Relaxed structures: HfTi2O6

One point defect at a time was put into HfTi2O6: Ti vacancy (site 1 of 2); Ti vacancy (site 2 of 2); O interstitial. The perfect cell has 36 atoms. Its lattice was held, and the atoms relaxed.

HfTi2O6 (Cm), relaxed in PBEsol:
{"group": "Cm", "cell": {"a": 14.428, "b": 3.051, "c": 4.762, "beta": 91.67}, "sites": [["Hf", "2a", 0.3447, 0, 0.9836], ["O", "2a", 0.0636, 0.5, 0.3094], ["O", "2a", 0.0963, 0, 0.8034], ["O", "2a", 0.2168, 0, 0.1969], ["O", "2a", 0.2691, 0.5, 0.7983], ["O", "2a", 0.4047, 0.5, 0.2105], ["O", "2a", 0.4419, 0, 0.6783], ["Ti", "2a", 0.0062, 0, 0.5018], ["Ti", "2a", 0.1567, 0.5, 0.0178]]}

HfTi2O6 (started in Cm), relaxed in r2SCAN+rVV10:
36
Lattice="-0.1648 -6.1208 4.7143 0.1648 -6.1208 -4.7143 7.2388 4.5906 -0.0006" pbc="T T T"
Ti 2.433 -4.59 -4.619
O 3.281 -3.061 -3.768
O 5.982 -1.53 -3.723
O 1.028 -4.591 -3.266
Ti 0.169 -6.12 -2.351
Ti 0.169 -3.06 -2.351
O 6.459 -6.121 -1.509
O 6.459 -3.061 -1.509
O 6.459 0 -1.509
O 3.922 -7.651 -0.964
O 3.922 -4.591 -0.964
O 3.922 -1.53 -0.964
O 1.435 -9.182 -0.928
O 1.435 -6.121 -0.928
O 1.435 -3.061 -0.928
Hf 4.986 -6.121 -0.089
Hf 4.986 -3.061 -0.089
Hf 4.986 0 -0.089
Ti 2.268 -7.65 0.095
Ti 2.268 -4.59 0.095
Ti 2.268 -1.53 0.095
O 3.116 -6.121 0.946
O 3.116 -3.061 0.946
O 3.116 0 0.946
O 5.817 -4.591 0.991
O 5.817 -1.53 0.991
O 5.817 1.53 0.991
O 0.863 -7.651 1.448
O 0.863 -4.591 1.448
O 0.863 -1.53 1.448
Ti 0.005 -6.12 2.363
Ti 0.005 -3.06 2.363
O 6.295 -3.061 3.205
O 1.271 -6.121 3.787
O 3.757 -4.591 3.75
Hf 4.822 -3.061 4.625

HfTi2O6 (started in Cm), relaxed in HSE06:
36
Lattice="-0.1547 -6.1244 4.7658 0.1547 -6.1244 -4.7658 7.2121 4.5933 0.014" pbc="T T T"
Ti 2.407 -4.593 -4.676
O 3.238 -3.062 -3.838
O 5.964 -1.531 -3.751
O 1.021 -4.593 -3.29
Ti 0.172 -6.125 -2.374
Ti 0.172 -3.063 -2.374
O 6.431 -6.124 -1.525
O 6.431 -3.062 -1.525
O 6.431 0 -1.525
O 1.417 -9.187 -0.938
O 3.912 -7.656 -0.931
O 1.417 -6.125 -0.938
O 3.912 -4.593 -0.931
O 1.417 -3.062 -0.938
O 3.912 -1.531 -0.931
Hf 4.982 -6.124 -0.067
Hf 4.982 -3.062 -0.067
Hf 4.982 0 -0.067
Hf 4.982 3.062 -0.067
Ti 2.253 -7.655 0.09
Ti 2.253 -4.593 0.09
Ti 2.253 -1.531 0.09
O 3.084 -6.124 0.928
O 3.084 -3.062 0.928
O 3.084 0 0.928
O 5.81 -4.593 1.014
O 5.81 -1.531 1.014
O 5.81 1.531 1.014
O 0.866 -7.656 1.476
O 0.866 -4.593 1.476
O 0.866 -1.531 1.476
Ti 0.018 -6.125 2.391
Ti 0.018 -3.063 2.391
O 6.276 -3.062 3.241
O 1.262 -6.125 3.827
O 3.757 -4.593 3.835

A neutral Ti vacancy (site 1 of 2) in HfTi2O6 (Cm), 36-atom cell, spin-polarized, relaxed in r2SCAN:
35
Lattice="-0.1581 -6.1278 4.7558 0.1581 -6.1278 -4.7558 7.2443 4.5958 0.0099" pbc="T T T"
Hf 5.048 -3.052 -4.661
O 3.27 -2.965 -3.791
O 6.015 -1.554 -3.703
O 0.99 -4.605 -3.241
Ti 0.299 -6.058 -2.408
Ti 0.251 -3.199 -2.374
O 6.478 -6.123 -1.473
O 6.489 -3.104 -1.507
O 6.444 -0.003 -1.519
O 3.967 -1.605 -1.041
O 1.159 -8.799 -0.864
O 3.97 -7.618 -0.916
O 1.447 -6.062 -0.9
O 3.971 -4.63 -0.934
O 1.44 -3.177 -0.911
Hf 4.879 -0.012 -0.166
Hf 5.001 -3.079 -0.089
Hf 5.046 -6.128 0.008
Ti 2.31 -4.615 0.077
Ti 2.346 -7.654 0.177
Ti 2.318 -1.561 0.15
O 3.116 -0.097 0.819
O 3.169 -6.102 1.006
O 3.166 -3.075 0.96
O 5.82 -1.504 0.952
O 5.775 1.474 1.023
O 5.853 -4.545 1.059
O 0.853 -1.552 1.433
O 0.904 -4.564 1.542
O 0.866 -7.594 1.559
Ti -0.032 -3.043 2.287
Ti 7.121 -1.413 2.313
O 6.24 -3 3.283
O 1.111 -6.617 3.611
O 3.944 -4.515 3.565

A neutral Ti vacancy (site 1 of 2) in HfTi2O6 (Cm), 36-atom cell, spin-polarized, relaxed in PBEsol:
35
Lattice="-0.1514 -6.1027 4.7598 0.1514 -6.1027 -4.7598 7.2142 4.577 0.0191" pbc="T T T"
O 3.23 -2.935 -3.814
O 5.987 -1.586 -3.706
O 0.99 -4.576 -3.261
Ti 0.269 -6.016 -2.424
Ti 0.281 -3.143 -2.391
O 6.453 -6.093 -1.457
O 6.431 -3.087 -1.493
O 6.441 -0.026 -1.515
O 1.214 -8.718 -0.985
O 3.935 -1.598 -1.015
O 3.946 -7.554 -0.942
O 1.44 -6.011 -0.915
O 3.962 -4.605 -0.906
O 1.437 -3.151 -0.92
Hf 4.864 0.018 -0.18
Hf 5.032 -6.114 0.036
Hf 4.98 -3.051 -0.022
Ti 2.305 -4.589 0.093
Ti 2.293 -1.525 0.148
Ti 2.292 -7.609 0.156
O 3.127 -0.118 0.898
O 3.149 -6.078 1.01
O 3.137 -3.07 0.98
O 5.798 -1.484 1.001
O 5.75 1.499 1.019
O 5.832 -4.542 1.075
O 0.85 -7.59 1.483
O 0.903 -4.571 1.548
O 0.862 -1.57 1.474
Ti 7.133 1.481 2.309
Ti 7.134 -1.484 2.356
O 6.257 -3.008 3.28
O 3.965 -4.537 3.596
O 1.075 -6.522 3.773
Hf 4.69 -3.066 4.724

A neutral Ti vacancy (site 1 of 2) in HfTi2O6 (Cm), 36-atom cell, spin-polarized, relaxed in r2SCAN+rVV10:
35
Lattice="-0.1648 -6.1208 4.7143 0.1648 -6.1208 -4.7143 7.2388 4.5906 -0.0006" pbc="T T T"
Hf 5.033 -3.055 -4.634
O 3.267 -2.959 -3.74
O 6.013 -1.563 -3.681
O 0.996 -4.603 -3.24
Ti 0.306 -6.052 -2.396
Ti 0.266 -3.195 -2.368
O 6.475 -6.113 -1.464
O 6.494 -3.096 -1.503
O 6.453 -0.007 -1.519
O 3.957 -1.603 -1.056
O 3.956 -7.608 -0.924
O 1.452 -6.058 -0.889
O 3.964 -4.627 -0.947
O 1.446 -3.168 -0.903
O 1.156 -8.799 -0.84
Hf 4.875 -0.011 -0.19
Hf 4.994 -3.075 -0.107
Hf 5.036 -6.123 0.002
Ti 2.312 -4.605 0.082
Ti 2.339 -7.639 0.181
Ti 2.325 -1.556 0.157
O 3.127 -0.092 0.825
O 5.812 -1.501 0.931
O 3.172 -6.091 1.013
O 5.841 -4.537 1.046
O 3.173 -3.072 0.963
O 5.767 1.471 1
O 0.856 -1.553 1.419
O 0.863 -7.58 1.547
O 0.904 -4.559 1.528
Ti -0.035 -3.043 2.268
Ti 7.112 -1.414 2.287
O 6.226 -3.003 3.244
O 3.913 -4.512 3.51
O 1.116 -6.595 3.591

A neutral Ti vacancy (site 2 of 2) in HfTi2O6 (Cm), 36-atom cell, spin-polarized, relaxed in r2SCAN:
35
Lattice="-0.1581 -6.1278 4.7558 0.1581 -6.1278 -4.7558 7.2443 4.5958 0.0099" pbc="T T T"
Hf 5.002 -3.033 -4.707
O 3.181 -3.099 -3.767
O 6.05 -1.589 -3.762
O 1.152 -4.876 -3.423
Ti 0.214 -6.057 -2.383
O 6.506 -6.02 -1.488
O 6.501 -3.118 -1.479
O 6.441 -0.292 -1.492
O 1.476 -9.217 -0.966
O 1.533 -6.153 -0.971
O 3.953 -4.534 -0.861
O 1.516 -3.135 -0.917
O 3.873 -1.496 -0.852
O 3.868 -7.502 -0.8
Hf 5.088 0.052 -0.159
Ti 2.175 -4.609 -0.086
Ti 2.178 -10.74 0.023
Hf 5.184 -6.059 0.026
Hf 5.154 -3.046 0.048
Ti 2.058 -1.625 -0.045
Ti 2.093 -7.746 0.138
O 3.168 -3.104 0.935
O 3.153 -0.119 0.859
O 3.22 -6.28 0.956
O 5.813 1.561 1.002
O 5.741 -4.547 1.11
O 5.747 -1.434 1.106
O 0.776 -7.433 1.316
O 0.9 -4.574 1.41
O 0.899 -1.62 1.421
Ti 0.05 -6.075 2.276
Ti -0.041 -3.025 2.365
O 6.187 -2.705 3.4
O 1.288 -6.173 3.746
O 3.804 -4.579 3.793

A neutral Ti vacancy (site 2 of 2) in HfTi2O6 (Cm), 36-atom cell, spin-polarized, relaxed in PBEsol (doubtful):
35
Lattice="-0.1514 -6.1027 4.7598 0.1514 -6.1027 -4.7598 7.2142 4.577 0.0191" pbc="T T T"
O 3.173 -3.081 -3.781
O 5.938 -1.564 -3.656
O 1.126 -4.908 -3.43
Ti 0.173 -6.078 -2.345
O 6.471 -6.02 -1.491
O 6.475 -3.112 -1.485
O 6.431 -0.226 -1.49
O 1.45 -9.17 -0.957
O 1.492 -6.117 -0.944
O 3.949 -4.564 -0.879
O 1.51 -3.103 -0.912
O 3.89 -1.508 -0.915
O 3.859 -7.477 -0.823
Hf 5.043 0.048 -0.152
Ti 2.206 -10.688 0.037
Hf 5.158 -6.052 0.032
Ti 2.169 -4.542 -0.015
Hf 5.095 -3.036 0.014
Ti 2.111 -1.605 -0.021
Hf 4.881 3.08 0.012
Ti 2.088 -7.695 0.163
O 3.199 -6.222 0.933
O 3.163 -3.056 0.924
O 3.135 -0.064 0.869
O 5.767 -1.424 1.045
O 5.805 1.548 1
O 5.728 -4.525 1.093
O 0.813 -7.405 1.365
O 0.915 -4.532 1.43
O 0.893 -1.597 1.412
Ti 0.026 -3.07 2.327
Ti -0.071 -6.165 2.416
O 6.093 -2.697 3.364
O 1.328 -6.13 3.746
O 3.78 -4.554 3.789

A neutral Ti vacancy (site 2 of 2) in HfTi2O6 (Cm), 36-atom cell, spin-polarized, relaxed in r2SCAN+rVV10:
35
Lattice="-0.1648 -6.1208 4.7143 0.1648 -6.1208 -4.7143 7.2388 4.5906 -0.0006" pbc="T T T"
O 3.19 -3.096 -3.728
O 6.04 -1.607 -3.729
O 1.115 -4.854 -3.411
Ti 0.215 -6.058 -2.357
O 6.52 -6.018 -1.464
O 6.508 -3.115 -1.461
O 6.443 -0.292 -1.476
O 1.493 -9.196 -0.974
O 1.553 -6.146 -0.977
O 3.968 -4.539 -0.868
O 1.53 -3.133 -0.938
O 3.869 -1.51 -0.859
O 3.873 -7.486 -0.809
Hf 5.069 0.047 -0.168
Ti 2.192 -4.597 -0.097
Ti 2.056 -1.622 -0.057
Ti 2.168 -10.719 0.027
Hf 4.835 -9.155 0.013
Hf 5.187 -6.053 0.041
Hf 5.151 -3.046 0.049
Ti 2.099 -7.735 0.136
O 3.16 -3.087 0.934
O 3.139 -0.104 0.869
O 3.221 -6.269 0.964
O 5.788 1.557 0.991
O 5.723 -4.538 1.134
O 5.72 -1.426 1.108
O 0.755 -7.427 1.284
O 0.892 -4.563 1.382
O 0.884 -1.614 1.395
Ti 0.047 -6.063 2.252
Ti -0.047 -3.025 2.337
O 6.209 -2.724 3.368
O 1.303 -6.162 3.699
O 3.782 -4.582 3.73

A neutral O interstitial in HfTi2O6 (Cm), 36-atom cell, relaxed in r2SCAN:
37
Lattice="-0.1581 -6.1278 4.7558 0.1581 -6.1278 -4.7558 7.2443 4.5958 0.0099" pbc="T T T"
Ti 2.461 -4.655 -4.658
Hf 5.137 -3.06 -4.424
O 6.214 -1.421 -3.888
O 3.192 -3.05 -3.712
O 1.064 -4.484 -3.245
Ti 0.342 -5.981 -2.468
O 5.171 -3.043 -2.243
O 6.412 -6.097 -1.602
O 6.492 -3.075 -1.616
O 6.402 -0.037 -1.6
O 3.805 -4.695 -0.955
O 1.409 -9.156 -0.932
O 1.387 -6.161 -0.908
O 1.324 -3.065 -0.892
O 3.777 -1.44 -0.925
O 3.945 -7.739 -0.825
Hf 4.817 -3.062 -0.188
Hf 4.998 -6.144 -0.136
Hf 4.993 0.017 -0.12
Ti 2.12 -1.542 -0.014
Ti 2.238 -4.639 0.101
Ti 2.272 -7.671 0.157
O 5.783 -4.55 0.934
O 3.065 -3.099 0.904
O 5.787 -1.576 0.931
O 6.042 1.423 0.879
O 3.108 -6.156 0.98
O 3.101 0.062 0.973
O 0.796 -7.655 1.523
O 0.914 -4.712 1.525
O 0.923 -1.518 1.497
Ti 0.212 -3.182 2.306
Ti 7.088 -4.52 2.394
Ti 7.066 -1.597 2.407
O 6.212 -3.053 3.293
O 1.199 -6.104 3.873
O 3.799 -4.503 3.907

A neutral O interstitial in HfTi2O6 (Cm), 36-atom cell, relaxed in PBEsol:
37
Lattice="-0.1514 -6.1027 4.7598 0.1514 -6.1027 -4.7598 7.2142 4.577 0.0191" pbc="T T T"
Ti 2.444 -4.623 -4.665
Hf 5.11 -3.048 -4.41
O 6.192 -1.412 -3.877
O 3.171 -3.04 -3.706
O 1.062 -4.452 -3.242
Ti 0.351 -5.955 -2.472
O 5.14 -3.036 -2.245
O 6.383 -6.069 -1.598
O 6.458 -3.065 -1.625
O 6.373 -0.043 -1.594
O 3.785 -4.68 -0.959
O 1.406 -9.123 -0.93
O 1.38 -6.146 -0.907
O 1.312 -3.058 -0.885
O 3.761 -1.432 -0.933
O 3.933 -7.714 -0.82
Hf 4.795 -3.051 -0.19
Hf 4.976 -6.121 -0.124
Hf 4.971 0.017 -0.108
Ti 2.111 -1.519 -0.016
Ti 2.219 -4.599 0.089
Ti 2.266 -7.624 0.168
O 5.756 -4.528 0.946
O 3.05 -3.085 0.907
O 5.76 -1.576 0.942
O 6.027 1.411 0.893
O 3.098 -6.13 0.984
O 3.084 0.052 0.971
O 0.796 -7.625 1.532
O 0.918 -4.711 1.529
O 0.928 -1.513 1.507
Ti 0.229 -3.175 2.304
Ti 7.051 -4.503 2.406
Ti 7.03 -1.592 2.419
O 6.184 -3.042 3.312
O 1.195 -6.073 3.879
O 3.792 -4.479 3.916

A neutral O interstitial in HfTi2O6 (Cm), 36-atom cell, relaxed in r2SCAN+rVV10:
37
Lattice="-0.1648 -6.1208 4.7143 0.1648 -6.1208 -4.7143 7.2388 4.5906 -0.0006" pbc="T T T"
Ti 2.468 -4.642 -4.617
Hf 5.141 -3.055 -4.411
O 6.22 -1.418 -3.876
O 3.204 -3.049 -3.671
O 1.072 -4.474 -3.215
Ti 0.345 -5.978 -2.451
O 5.178 -3.04 -2.239
O 6.407 -6.083 -1.602
O 6.496 -3.07 -1.604
O 6.397 -0.041 -1.599
O 3.793 -4.686 -0.968
O 1.41 -9.147 -0.915
O 1.388 -6.155 -0.892
O 1.321 -3.064 -0.876
O 3.768 -1.44 -0.942
O 3.933 -7.729 -0.842
Hf 4.982 -6.136 -0.151
Hf 4.812 -3.058 -0.194
Hf 4.978 0.016 -0.131
Ti 2.128 -1.541 -0.008
Ti 2.237 -4.634 0.102
Ti 2.269 -7.662 0.165
O 5.776 -4.546 0.914
O 3.069 -3.091 0.91
O 5.78 -1.573 0.912
O 6.042 1.423 0.85
O 3.117 -6.149 0.985
O 3.106 0.06 0.973
O 0.796 -7.646 1.511
O 0.913 -4.712 1.514
O 0.92 -1.516 1.487
Ti 0.203 -3.18 2.282
Ti 7.076 -4.523 2.366
Ti 7.061 -1.596 2.381
O 6.197 -3.051 3.257
O 1.188 -6.094 3.844
O 3.781 -4.498 3.847

A neutral O interstitial in HfTi2O6 (Cm), 36-atom cell, relaxed in HSE06:
37
Lattice="-0.1547 -6.1244 4.7658 0.1547 -6.1244 -4.7658 7.2121 4.5933 0.014" pbc="T T T"
Ti 2.441 -4.673 -4.674
Hf 5.106 -3.058 -4.419
O 6.181 -1.421 -3.879
O 3.158 -3.045 -3.738
O 1.055 -4.49 -3.255
Ti 0.338 -5.973 -2.474
O 5.146 -3.038 -2.236
O 6.394 -6.097 -1.599
O 6.45 -3.067 -1.631
O 6.384 -0.027 -1.602
O 1.398 -9.138 -0.942
O 1.379 -6.15 -0.917
O 3.795 -4.691 -0.94
O 1.318 -3.052 -0.905
O 3.762 -1.437 -0.902
O 3.927 -7.732 -0.809
Hf 4.8 -3.058 -0.176
Hf 4.987 -6.135 -0.123
Hf 4.979 0.017 -0.114
Ti 2.105 -1.563 -0.007
Ti 2.255 -7.691 0.134
Ti 2.234 -4.67 0.104
O 5.764 -4.546 0.945
O 3.037 -3.1 0.89
O 5.77 -1.57 0.943
O 6.014 1.426 0.897
O 3.079 -6.151 0.963
O 3.078 0.071 0.968
O 0.793 -7.645 1.525
O 0.91 -4.695 1.531
O 0.917 -1.517 1.497
Ti 0.204 -3.183 2.311
Ti 7.072 -4.51 2.408
Ti 7.049 -1.601 2.415
O 6.197 -3.047 3.294
O 1.201 -6.104 3.877
O 3.785 -4.501 3.933
